Relaxed structures: Mg2InVO6

Biaxial strain was applied to Mg2InVO6 in the (001) plane. Positive strain is tensile. Indices refer to the conventional cell of the ordered crystal (Cc). The atoms and the rest of the lattice relaxed, so that the only stress is the imposed one.

Mg2InVO6 (Cc), +1% biaxial strain in the (001) plane, relaxed in r2SCAN (VASP):
{"group": "Cc", "cell": {"a": 11.159, "b": 7.984, "c": 5.783, "beta": 111.53}, "sites": [["In", "4a", 0.2319, 0.3846, 0.8021], ["Mg", "4a", 0.0003, 0.0789, 0.7435], ["Mg", "4a", 0.4962, 0.1876, 0.7345], ["O", "4a", 0.0958, 0.1483, 0.1253], ["O", "4a", 0.1252, 0.4663, 0.4476], ["O", "4a", 0.185, 0.1309, 0.798], ["O", "4a", 0.3391, 0.0579, 0.5514], ["O", "4a", 0.3441, 0.2659, 0.2382], ["O", "4a", 0.4271, 0.3831, 0.8686], ["V", "4a", 0.2553, 0.0851, 0.1908]]}

Mg2InVO6 (Cc), +1% biaxial strain in the (001) plane, relaxed in PBE (VASP):
{"group": "Cc", "cell": {"a": 11.22, "b": 8.125, "c": 5.881, "beta": 111.64}, "sites": [["In", "4a", 0.2292, 0.3835, 0.7923], ["Mg", "4a", 0.0001, 0.079, 0.7439], ["Mg", "4a", 0.4945, 0.1901, 0.7319], ["O", "4a", 0.0971, 0.1464, 0.1299], ["O", "4a", 0.125, 0.4648, 0.4391], ["O", "4a", 0.1847, 0.1333, 0.802], ["O", "4a", 0.3375, 0.0579, 0.5532], ["O", "4a", 0.3486, 0.2599, 0.2443], ["O", "4a", 0.4265, 0.3845, 0.8695], ["V", "4a", 0.2568, 0.0854, 0.1939]]}

Mg2InVO6 (Cc), +2% biaxial strain in the (001) plane, relaxed in r2SCAN (VASP):
{"group": "Cc", "cell": {"a": 11.27, "b": 8.063, "c": 5.751, "beta": 112.28}, "sites": [["In", "4a", 0.2687, 0.117, 0.7014], ["Mg", "4a", 0.0052, 0.3096, 0.7697], ["Mg", "4a", 0.4994, 0.4214, 0.7555], ["O", "4a", 0.0742, 0.1159, 0.6337], ["O", "4a", 0.1537, 0.2371, 0.2565], ["O", "4a", 0.1619, 0.4421, 0.9435], ["O", "4a", 0.3157, 0.3683, 0.7009], ["O", "4a", 0.3737, 0.036, 0.0613], ["O", "4a", 0.4031, 0.3531, 0.3711], ["V", "4a", 0.2443, 0.4143, 0.3063]]}

Mg2InVO6 (Cc), +2% biaxial strain in the (001) plane, relaxed in PBE (VASP):
{"group": "Cc", "cell": {"a": 11.332, "b": 8.205, "c": 5.851, "beta": 112.49}, "sites": [["In", "4a", 0.2718, 0.1171, 0.7136], ["Mg", "4a", 0.0075, 0.3063, 0.7754], ["Mg", "4a", 0.4994, 0.4211, 0.7551], ["O", "4a", 0.0749, 0.1146, 0.6331], ["O", "4a", 0.1482, 0.2434, 0.2464], ["O", "4a", 0.1638, 0.4425, 0.9405], ["O", "4a", 0.3155, 0.3645, 0.695], ["O", "4a", 0.3744, 0.0384, 0.0728], ["O", "4a", 0.4018, 0.3564, 0.3658], ["V", "4a", 0.2424, 0.414, 0.3023]]}

Mg2InVO6 (Cc), +3% biaxial strain in the (001) plane, relaxed in r2SCAN (VASP):
{"group": "Cc", "cell": {"a": 11.38, "b": 8.142, "c": 5.724, "beta": 113.26}, "sites": [["In", "4a", 0.2298, 0.3825, 0.7899], ["Mg", "4a", 0.0013, 0.0781, 0.7452], ["Mg", "4a", 0.4919, 0.1949, 0.7202], ["O", "4a", 0.0981, 0.1431, 0.1346], ["O", "4a", 0.1265, 0.4604, 0.4232], ["O", "4a", 0.1844, 0.1346, 0.8039], ["O", "4a", 0.3365, 0.0579, 0.5648], ["O", "4a", 0.3508, 0.2589, 0.2559], ["O", "4a", 0.4241, 0.3853, 0.8634], ["V", "4a", 0.2567, 0.0864, 0.1989]]}

Mg2InVO6 (Cc), +3% biaxial strain in the (001) plane, relaxed in PBE (VASP):
{"group": "Cc", "cell": {"a": 11.445, "b": 8.286, "c": 5.831, "beta": 113.72}, "sites": [["In", "4a", 0.2742, 0.1162, 0.7262], ["Mg", "4a", 0.0121, 0.2998, 0.7918], ["Mg", "4a", 0.4985, 0.421, 0.7548], ["O", "4a", 0.0769, 0.1128, 0.637], ["O", "4a", 0.1412, 0.2487, 0.2266], ["O", "4a", 0.1662, 0.4423, 0.9296], ["O", "4a", 0.3147, 0.3594, 0.6862], ["O", "4a", 0.375, 0.0441, 0.094], ["O", "4a", 0.4004, 0.3628, 0.3588], ["V", "4a", 0.2409, 0.4139, 0.2951]]}

Mg2InVO6 (Cc), +3% biaxial strain in the (001) plane, other dimensions held, relaxed in r2SCAN (VASP):
{"group": "Cc", "cell": {"a": 11.38, "b": 8.142, "c": 5.836, "beta": 111.37}, "sites": [["In", "4a", 0.231, 0.3825, 0.7934], ["Mg", "4a", 0.0013, 0.0771, 0.7443], ["Mg", "4a", 0.4947, 0.1903, 0.7324], ["O", "4a", 0.0969, 0.1439, 0.1319], ["O", "4a", 0.1298, 0.4595, 0.4362], ["O", "4a", 0.1845, 0.1334, 0.804], ["O", "4a", 0.3365, 0.058, 0.5551], ["O", "4a", 0.3449, 0.2592, 0.2409], ["O", "4a", 0.4254, 0.3847, 0.8689], ["V", "4a", 0.2551, 0.0854, 0.1929]]}

Mg2InVO6 (Cc), +3% biaxial strain in the (001) plane, other dimensions held, relaxed in PBE (VASP):
{"group": "Cc", "cell": {"a": 11.443, "b": 8.286, "c": 5.936, "beta": 111.5}, "sites": [["In", "4a", 0.272, 0.1172, 0.7173], ["Mg", "4a", 0.0073, 0.307, 0.772], ["Mg", "4a", 0.4986, 0.4228, 0.7562], ["O", "4a", 0.0755, 0.1139, 0.6314], ["O", "4a", 0.1499, 0.2464, 0.25], ["O", "4a", 0.165, 0.4429, 0.9427], ["O", "4a", 0.3158, 0.3625, 0.691], ["O", "4a", 0.3713, 0.0421, 0.0732], ["O", "4a", 0.4015, 0.3588, 0.3625], ["V", "4a", 0.243, 0.414, 0.3037]]}
